Relaxed structures: BaAu

In BaAu, one Au atom in 16 was replaced by Cu or Zn. All runs used one cell of 32 atoms, in which the atoms and the lattice relaxed.

BaAu (Pnma), relaxed in HSE06:
{"group": "Pnma", "cell": {"a": 8.469, "b": 4.981, "c": 6.522}, "sites": [["Au", "4c", 0.0375, 0.75, 0.6315], ["Ba", "4c", 0.1839, 0.75, 0.1393]]}

BaAu (Pnma), relaxed in HSE12s:
{"group": "Pnma", "cell": {"a": 8.489, "b": 4.994, "c": 6.536}, "sites": [["Au", "4c", 0.0373, 0.75, 0.6312], ["Ba", "4c", 0.1839, 0.75, 0.1394]]}

Cu substituting for Au in BaAu (Pnma), 1 in 16, relaxed in r2SCAN:
32
Lattice="-8.4114 0 -6.4249 8.4273 0 -6.4456 -0.0079 -9.8868 6.4353" pbc="T T T"
Au -0.28 -1.075 -10.439
Ba 2.676 -1.236 -8.754
Au 0.336 -3.701 -8.741
Ba -1.54 -6.194 -7.319
Au -3.867 -3.713 -7.301
Ba -1.548 -1.23 -7.32
Ba 1.609 -8.651 -5.593
Au 3.87 -1.258 -5.558
Au 3.911 -6.159 -5.549
Ba 1.549 -3.729 -5.515
Au -4.508 -1.256 -5.538
Ba -2.729 -8.651 -4.129
Ba -2.622 -3.728 -4.101
Ba 5.797 -3.687 -4.111
Au -0.318 -1.235 -4.095
Au -0.288 -6.341 -4.004
Cu 0.229 -8.651 -2.625
Ba -5.762 -6.159 -2.314
Ba 2.668 -6.179 -2.318
Au 0.328 -3.714 -2.306
Ba 2.657 -1.256 -2.325
Au -3.872 -8.651 -0.893
Au 4.521 -8.651 -0.905
Ba -1.556 -6.185 -0.885
Au -3.875 -3.702 -0.866
Ba -1.548 -1.222 -0.884
Ba 1.545 -8.651 0.886
Au 3.862 -6.157 0.878
Ba 1.541 -3.686 0.92
Ba -2.662 -8.651 2.323
Au -0.325 -6.18 2.34
Au 0.327 -8.651 4.077

Cu substituting for Au in BaAu (Pnma), 1 in 16, relaxed in PBEsol:
32
Lattice="-8.2866 0 -6.3191 8.2979 0 -6.3338 -0.0057 -9.6729 6.3265" pbc="T T T"
Au -0.273 -1.087 -10.237
Au 0.317 -3.613 -8.647
Ba 2.649 -1.206 -8.63
Ba -1.504 -6.054 -7.174
Ba -1.51 -1.202 -7.174
Au -3.822 -3.631 -7.149
Ba 1.551 -8.464 -5.505
Au 3.856 -6.035 -5.492
Ba 1.514 -3.644 -5.455
Au -4.436 -1.219 -5.485
Au 3.821 -1.22 -5.5
Ba -2.684 -8.464 -4.028
Ba -2.609 -3.644 -4.014
Ba 5.683 -3.611 -4.022
Au -0.305 -1.214 -3.987
Au -0.279 -6.167 -3.911
Cu 0.23 -8.464 -2.566
Ba -5.661 -6.031 -2.299
Ba 2.643 -6.049 -2.303
Au 0.311 -3.642 -2.32
Ba 2.632 -1.224 -2.307
Au -3.824 -8.464 -0.833
Au 4.446 -8.464 -0.842
Ba -1.516 -6.053 -0.847
Au -3.827 -3.624 -0.822
Ba -1.51 -1.201 -0.847
Ba 1.503 -8.464 0.85
Au 3.816 -6.034 0.826
Ba 1.508 -3.611 0.872
Ba -2.633 -8.464 2.309
Au -0.311 -6.04 2.339
Au 0.314 -8.464 3.979

Cu substituting for Au in BaAu (Pnma), 1 in 16, relaxed in HSE06:
32
Lattice="-8.4854 0 -6.5261 8.4937 0 -6.5369 -0.0041 -9.9195 6.5315" pbc="T T T"
Au -0.283 -1.116 -10.572
Au 0.324 -3.709 -8.922
Ba 2.704 -1.246 -8.889
Ba -1.553 -6.209 -7.433
Au -3.917 -3.725 -7.376
Ba -1.562 -1.24 -7.426
Ba 1.599 -8.68 -5.67
Au 3.945 -6.186 -5.67
Au -4.544 -1.254 -5.665
Au 3.914 -1.255 -5.678
Ba 1.555 -3.734 -5.61
Ba -2.74 -8.68 -4.188
Ba -2.662 -3.736 -4.164
Ba 5.828 -3.704 -4.169
Au -0.315 -1.242 -4.117
Au -0.287 -6.324 -4.04
Cu 0.236 -8.68 -2.646
Ba -5.804 -6.182 -2.355
Ba 2.7 -6.194 -2.357
Au 0.32 -3.73 -2.391
Ba 2.686 -1.257 -2.361
Au -3.913 -8.68 -0.869
Au 4.547 -8.68 -0.873
Ba -1.566 -6.2 -0.895
Ba -1.557 -1.23 -0.901
Au -3.921 -3.715 -0.844
Ba 1.559 -8.68 0.921
Au 3.909 -6.185 0.853
Ba 1.551 -3.706 0.922
Ba -2.689 -8.68 2.359
Au -0.319 -6.197 2.414
Au 0.322 -8.68 4.11

Zn substituting for Au in BaAu (Pnma), 1 in 16, relaxed in r2SCAN:
32
Lattice="-8.4216 0 -6.4291 8.4303 0 -6.4404 -0.0043 -9.9334 6.4348" pbc="T T T"
Au -0.278 -1.063 -10.426
Ba 2.699 -1.28 -8.756
Au 0.326 -3.721 -8.746
Ba -1.549 -6.23 -7.323
Au -3.876 -3.733 -7.301
Ba -1.574 -1.27 -7.311
Ba 1.627 -8.692 -5.623
Au 3.911 -6.178 -5.549
Ba 1.545 -3.744 -5.515
Au -4.515 -1.272 -5.543
Au 3.871 -1.278 -5.548
Ba -2.766 -8.692 -4.157
Ba -2.62 -3.754 -4.103
Ba 5.806 -3.696 -4.108
Au -0.321 -1.243 -4.092
Au -0.282 -6.387 -3.991
Zn 0.242 -8.692 -2.552
Ba -5.777 -6.182 -2.312
Ba 2.694 -6.17 -2.321
Au 0.321 -3.729 -2.311
Ba 2.648 -1.268 -2.318
Au -3.869 -8.692 -0.916
Au 4.512 -8.692 -0.927
Ba -1.578 -6.18 -0.877
Au -3.881 -3.717 -0.866
Ba -1.554 -1.22 -0.888
Ba 1.568 -8.692 0.904
Au 3.867 -6.172 0.887
Ba 1.541 -3.706 0.92
Ba -2.665 -8.692 2.301
Au -0.326 -6.207 2.343
Au 0.322 -8.692 4.069

Zn substituting for Au in BaAu (Pnma), 1 in 16, relaxed in PBEsol:
32
Lattice="-8.2998 0 -6.3269 8.3069 0 -6.3361 -0.0036 -9.7062 6.3315" pbc="T T T"
Au -0.269 -1.078 -10.231
Au 0.309 -3.626 -8.665
Ba 2.677 -1.25 -8.641
Ba -1.513 -6.081 -7.183
Au -3.832 -3.646 -7.151
Ba -1.534 -1.244 -7.167
Ba 1.572 -8.493 -5.548
Au 3.86 -6.05 -5.501
Ba 1.513 -3.653 -5.461
Au -4.443 -1.23 -5.496
Au 3.827 -1.233 -5.502
Ba -2.726 -8.493 -4.058
Ba -2.61 -3.664 -4.018
Ba 5.693 -3.615 -4.023
Au -0.308 -1.222 -3.984
Au -0.272 -6.202 -3.899
Zn 0.24 -8.493 -2.508
Ba -5.676 -6.044 -2.299
Ba 2.673 -6.03 -2.31
Au 0.305 -3.654 -2.333
Ba 2.628 -1.236 -2.304
Au -3.819 -8.493 -0.851
Au 4.434 -8.493 -0.86
Ba -1.517 -1.199 -0.852
Ba -1.538 -6.036 -0.835
Au -3.835 -3.634 -0.82
Au 3.823 -6.046 0.829
Ba 1.526 -8.493 0.878
Ba 1.509 -3.627 0.87
Ba -2.638 -8.493 2.295
Au -0.311 -6.058 2.348
Au 0.309 -8.493 3.976

Zn substituting for Au in BaAu (Pnma), 1 in 16, relaxed in HSE06:
32
Lattice="-8.5179 0 -6.5446 8.5202 0 -6.5476 -0.0011 -9.9269 6.5461" pbc="T T T"
Au -0.277 -1.088 -10.57
Au 0.315 -3.71 -8.952
Ba 2.739 -1.282 -8.913
Ba -1.564 -6.218 -7.456
Au -3.936 -3.729 -7.39
Ba -1.587 -1.272 -7.432
Ba 1.621 -8.686 -5.718
Au 3.959 -6.183 -5.687
Au -4.56 -1.262 -5.686
Au 3.925 -1.267 -5.688
Ba 1.554 -3.736 -5.62
Ba -2.794 -8.686 -4.225
Ba -2.67 -3.751 -4.175
Ba 5.849 -3.694 -4.176
Au -0.318 -1.248 -4.12
Au -0.278 -6.357 -4.024
Zn 0.244 -8.686 -2.599
Ba -5.833 -6.18 -2.358
Ba 2.738 -6.163 -2.367
Au 0.313 -3.735 -2.406
Ba 2.686 -1.265 -2.359
Au -3.921 -8.686 -0.886
Au 4.551 -8.686 -0.892
Ba -1.588 -6.173 -0.886
Ba -1.565 -1.227 -0.91
Au -3.937 -3.716 -0.844
Ba 1.58 -8.686 0.933
Au 3.924 -6.178 0.858
Ba 1.553 -3.709 0.926
Ba -2.701 -8.686 2.346
Au -0.32 -6.197 2.426
Au 0.318 -8.686 4.109

Zn substituting for Au in BaAu (Pnma), 1 in 16, relaxed in HSE12s:
32
Lattice="-8.5382 0 -6.5613 8.5411 0 -6.565 -0.0014 -9.9506 6.5631" pbc="T T T"
Au -0.276 -1.093 -10.596
Au 0.315 -3.72 -8.979
Ba 2.746 -1.285 -8.936
Ba -1.568 -6.233 -7.476
Ba -1.591 -1.277 -7.45
Au -3.947 -3.738 -7.406
Ba 1.626 -8.707 -5.734
Au 3.969 -6.197 -5.705
Au -4.57 -1.266 -5.703
Au 3.936 -1.27 -5.705
Ba 1.559 -3.745 -5.635
Ba -2.801 -8.707 -4.237
Ba -2.677 -3.76 -4.186
Ba 5.863 -3.703 -4.188
Au -0.318 -1.252 -4.128
Au -0.278 -6.37 -4.033
Zn 0.244 -8.707 -2.603
Ba -5.847 -6.195 -2.363
Ba 2.745 -6.178 -2.372
Au 0.313 -3.743 -2.416
Ba 2.693 -1.268 -2.365
Au -3.931 -8.707 -0.886
Au 4.561 -8.707 -0.892
Ba -1.593 -6.186 -0.887
Ba -1.569 -1.23 -0.913
Au -3.948 -3.725 -0.843
Ba 1.584 -8.707 0.936
Au 3.935 -6.193 0.858
Ba 1.557 -3.718 0.928
Ba -2.707 -8.707 2.352
Au -0.32 -6.211 2.436
Au 0.317 -8.707 4.118
